Relaxed structures: MgPd4In3

In MgPd4In3, one Mg atom in 4 was replaced by Al, Zn or Cd. All runs used one cell of 32 atoms, in which the atoms and the lattice relaxed.

MgPd4In3 (I4/mmm), relaxed in r2SCAN:
{"group": "I4/mmm", "cell": {"a": 4.611, "c": 12.813}, "sites": [["In", "2b", 0, 0, 0.5], ["In", "4e", 0, 0, 0.2479], ["Mg", "2a", 0, 0, 0], ["Pd", "8g", 0, 0.5, 0.1248]]}

MgPd4In3 (I4/mmm), relaxed in PBEsol:
{"group": "I4/mmm", "cell": {"a": 4.584, "c": 12.739}, "sites": [["In", "2b", 0, 0, 0.5], ["In", "4e", 0, 0, 0.248], ["Mg", "2a", 0, 0, 0], ["Pd", "8g", 0, 0.5, 0.1249]]}

MgPd4In3 (I4/mmm), relaxed in HSE06:
{"group": "I4/mmm", "cell": {"a": 4.623, "c": 12.801}, "sites": [["In", "2b", 0, 0, 0.5], ["In", "4e", 0, 0, 0.2484], ["Mg", "2a", 0, 0, 0], ["Pd", "8g", 0, 0.5, 0.1249]]}

MgPd4In3 (I4/mmm), relaxed in HSE12:
{"group": "I4/mmm", "cell": {"a": 4.62, "c": 12.768}, "sites": [["In", "2b", 0, 0, 0.5], ["In", "4e", 0, 0, 0.2485], ["Mg", "2a", 0, 0, 0], ["Pd", "8g", 0, 0.5, 0.125]]}

Al substituting for Mg in MgPd4In3 (I4/mmm), 1 in 4, relaxed in r2SCAN:
{"group": "I4/mmm", "cell": {"a": 6.447, "c": 26.099}, "sites": [["Al", "2a", 0, 0, 0], ["In", "4c", 0, 0.5, 0], ["In", "4e", 0, 0, 0.1266], ["In", "4e", 0, 0, 0.2494], ["In", "4e", 0, 0, 0.3792], ["In", "8g", 0, 0.5, 0.1255], ["Mg", "2b", 0, 0, 0.5], ["Mg", "4d", 0, 0.5, 0.25], ["Pd", "16m", 0.2395, 0.2395, 0.0601], ["Pd", "16m", 0.2466, 0.2466, 0.3127]]}

Al substituting for Mg in MgPd4In3 (I4/mmm), 1 in 4, relaxed in PBEsol:
{"group": "I4/mmm", "cell": {"a": 6.409, "c": 25.956}, "sites": [["Al", "2a", 0, 0, 0], ["In", "4c", 0, 0.5, 0], ["In", "4e", 0, 0, 0.1269], ["In", "4e", 0, 0, 0.2492], ["In", "4e", 0, 0, 0.3794], ["In", "8g", 0, 0.5, 0.1254], ["Mg", "2b", 0, 0, 0.5], ["Mg", "4d", 0, 0.5, 0.25], ["Pd", "16m", 0.239, 0.239, 0.0602], ["Pd", "16m", 0.2459, 0.2459, 0.3128]]}

Al substituting for Mg in MgPd4In3 (I4/mmm), 1 in 4, relaxed in HSE06:
{"group": "I4/mmm", "cell": {"a": 6.456, "c": 26.115}, "sites": [["Al", "2a", 0, 0, 0], ["In", "4c", 0, 0.5, 0], ["In", "4e", 0, 0, 0.1266], ["In", "4e", 0, 0, 0.2496], ["In", "4e", 0, 0, 0.3789], ["In", "8g", 0, 0.5, 0.1253], ["Mg", "2b", 0, 0, 0.5], ["Mg", "4d", 0, 0.5, 0.25], ["Pd", "16m", 0.2395, 0.2395, 0.0601], ["Pd", "16m", 0.2471, 0.2471, 0.3127]]}

Zn substituting for Mg in MgPd4In3 (I4/mmm), 1 in 4, relaxed in r2SCAN:
{"group": "I4/mmm", "cell": {"a": 6.498, "c": 25.644}, "sites": [["In", "4c", 0, 0.5, 0], ["In", "4e", 0, 0, 0.1249], ["In", "4e", 0, 0, 0.2497], ["In", "4e", 0, 0, 0.3785], ["In", "8g", 0, 0.5, 0.1255], ["Mg", "2b", 0, 0, 0.5], ["Mg", "4d", 0, 0.5, 0.25], ["Pd", "16m", 0.244, 0.244, 0.0609], ["Pd", "16m", 0.248, 0.248, 0.3129], ["Zn", "2a", 0, 0, 0]]}

Zn substituting for Mg in MgPd4In3 (I4/mmm), 1 in 4, relaxed in PBEsol:
{"group": "I4/mmm", "cell": {"a": 6.414, "c": 25.88}, "sites": [["In", "4c", 0, 0.5, 0], ["In", "4e", 0, 0, 0.1254], ["In", "4e", 0, 0, 0.2493], ["In", "4e", 0, 0, 0.3789], ["In", "8g", 0, 0.5, 0.1253], ["Mg", "2b", 0, 0, 0.5], ["Mg", "4d", 0, 0.5, 0.25], ["Pd", "16m", 0.2432, 0.2432, 0.0608], ["Pd", "16m", 0.2472, 0.2472, 0.3128], ["Zn", "2a", 0, 0, 0]]}

Zn substituting for Mg in MgPd4In3 (I4/mmm), 1 in 4, relaxed in HSE06:
{"group": "I4/mmm", "cell": {"a": 6.521, "c": 25.579}, "sites": [["In", "4c", 0, 0.5, 0], ["In", "4e", 0, 0, 0.1247], ["In", "4e", 0, 0, 0.25], ["In", "4e", 0, 0, 0.3778], ["In", "8g", 0, 0.5, 0.1255], ["Mg", "2b", 0, 0, 0.5], ["Mg", "4d", 0, 0.5, 0.25], ["Pd", "16m", 0.2455, 0.2455, 0.0612], ["Pd", "16m", 0.2489, 0.2489, 0.3129], ["Zn", "2a", 0, 0, 0]]}

Cd substituting for Mg in MgPd4In3 (I4/mmm), 1 in 4, relaxed in r2SCAN:
{"group": "I4/mmm", "cell": {"a": 6.528, "c": 25.665}, "sites": [["Cd", "2a", 0, 0, 0], ["In", "4c", 0, 0.5, 0], ["In", "4e", 0, 0, 0.1243], ["In", "4e", 0, 0, 0.2502], ["In", "4e", 0, 0, 0.3755], ["In", "8g", 0, 0.5, 0.1264], ["Mg", "2b", 0, 0, 0.5], ["Mg", "4d", 0, 0.5, 0.25], ["Pd", "16m", 0.2474, 0.2474, 0.4369], ["Pd", "16m", 0.2495, 0.2495, 0.1879]]}

Cd substituting for Mg in MgPd4In3 (I4/mmm), 1 in 4, relaxed in PBEsol:
{"group": "I4/mmm", "cell": {"a": 6.459, "c": 25.749}, "sites": [["Cd", "2a", 0, 0, 0], ["In", "4c", 0, 0.5, 0], ["In", "4e", 0, 0, 0.1244], ["In", "4e", 0, 0, 0.2501], ["In", "4e", 0, 0, 0.3756], ["In", "8g", 0, 0.5, 0.1263], ["Mg", "2b", 0, 0, 0.5], ["Mg", "4d", 0, 0.5, 0.25], ["Pd", "16m", 0.2479, 0.2479, 0.4369], ["Pd", "16m", 0.2497, 0.2497, 0.1878]]}

Cd substituting for Mg in MgPd4In3 (I4/mmm), 1 in 4, relaxed in HSE06:
{"group": "I4/mmm", "cell": {"a": 6.546, "c": 25.634}, "sites": [["Cd", "2a", 0, 0, 0], ["In", "4c", 0, 0.5, 0], ["In", "4e", 0, 0, 0.1243], ["In", "4e", 0, 0, 0.2502], ["In", "4e", 0, 0, 0.3752], ["In", "8g", 0, 0.5, 0.1262], ["Mg", "2b", 0, 0, 0.5], ["Mg", "4d", 0, 0.5, 0.25], ["Pd", "16m", 0.2469, 0.2469, 0.4367], ["Pd", "16m", 0.2494, 0.2494, 0.1879]]}

Cd substituting for Mg in MgPd4In3 (I4/mmm), 1 in 4, relaxed in HSE12:
{"group": "I4/mmm", "cell": {"a": 6.54, "c": 25.58}, "sites": [["Cd", "2a", 0, 0, 0], ["In", "4c", 0, 0.5, 0], ["In", "4e", 0, 0, 0.1244], ["In", "4e", 0, 0, 0.2502], ["In", "4e", 0, 0, 0.3751], ["In", "8g", 0, 0.5, 0.1261], ["Mg", "2b", 0, 0, 0.5], ["Mg", "4d", 0, 0.5, 0.25], ["Pd", "16m", 0.2469, 0.2469, 0.4367], ["Pd", "16m", 0.2494, 0.2494, 0.1878]]}
